Relaxed structures: FeCoB2

In FeCoB2, every Fe atom was replaced by Mn, Ni or Pt. Each began in the structure of FeCoB2, and the atoms and the lattice relaxed within its symmetry.

PtCoB2 (Pmn21), relaxed in PBE (VASP):
{"group": "Pmn2_1", "cell": {"a": 3.021, "b": 6.63, "c": 3.847}, "sites": [["B", "2a", 0, 0.1785, 0.624], ["B", "2a", 0, 0.7754, 0.8749], ["Co", "2a", 0, 0.0688, 0.1277], ["Pt", "2a", 0, 0.6181, 0.3733]]}

PtCoB2 (Pmn21), held on the lattice of FeCoB2, relaxed in PBE (VASP):
{"group": "Pmn2_1", "cell": {"a": 2.991, "b": 5.317, "c": 3.959}, "sites": [["B", "2a", 0, 0.1851, 0.6124], ["B", "2a", 0, 0.7491, 0.8755], ["Co", "2a", 0, 0.0656, 0.1279], ["Pt", "2a", 0, 0.5913, 0.3842]]}
